Relaxed structures: Cs4CrSiBr12

In Cs4CrSiBr12, every Si atom was replaced by Ge or Sn. Each began in the structure of Cs4CrSiBr12, and the atoms and the lattice relaxed within its symmetry.

Cs4CrSiBr12 (R-3m), spin-polarized, relaxed in PBEsol:
{"group": "R-3m", "cell": {"a": 7.455, "c": 36.613}, "sites": [["Br", "18h", 0.0227, 0.5114, 0.128], ["Br", "18h", 0.0286, 0.5143, 0.6286], ["Cr", "3b", 0, 0, 0.5], ["Cs", "6c", 0, 0, 0.1257], ["Cs", "6c", 0, 0, 0.376], ["Si", "3a", 0, 0, 0]]}
